Monoclinic La8Pd2Ag from first principles

La8Pd2Ag was derived from La8Au2Ag (C2/m) by replacing Au by Pd.

The geometry is from r2SCAN (VASP, 500 eV cutoff) under symmetry constraints. Values from PBEsol (VASP) and the machine-learned potential PET-MAD-S 1.6 follow a separate relaxation.

Computing times, on virtual CPUs of a shared Intel Xeon server
Method | k-points | One run
r2SCAN (VASP) | 6×5×6 | 7.4 min on 16 CPUs
PBEsol (VASP) | 6×5×6 | 3.6 min on 12 CPUs
PET-MAD-S 1.6 | n/a | under 1 s on 1 CPU
One run is the wall time to compute the 11-atom cell from scratch, at fixed geometry with those k-points, plus any analysis of its bands, orbitals and charges, which differs between methods.

The density of states is a broadened average over interpolated bands, and can be 20% or more from the value at the Fermi level itself. The k-mesh alone can make changes of about 3% in the density of states, so its trend here is hardly resolved.

Method | Formation energy (eV/atom) | Volume per atom (Å³) | Bulk modulus (GPa) | Density of states within 0.4 eV of E_F (states/eV per atom)
r2SCAN | −0.372 | 31.09 | n/a | 1.02
PBEsol | −0.317 | 28.91 | n/a | 1.06
PET-MAD-S 1.6 | −0.335 | 30.51 | 30 | n/a

It has no band gap in r2SCAN, and the states at the Fermi level are mainly La d.

At 0 K, PET-MAD-S 1.6 finds a vibration that is very soft or unstable.

data_La8Pd2Ag
_symmetry_space_group_name_H-M 'C2/m'
_symmetry_Int_Tables_number 12
_cell_length_a 19.018
_cell_length_b 5.405
_cell_length_c 7.009
_cell_angle_alpha 90
_cell_angle_beta 108.34
_cell_angle_gamma 90
loop_
_atom_site_label
_atom_site_fract_x
_atom_site_fract_y
_atom_site_fract_z
Ag1 0 0 0
La1 0.0904 0 0.4778
La2 0.1773 0 0.0175
La3 0.3015 0 0.6491
La4 0.472 0 0.2145
Pd1 0.3294 0 0.2474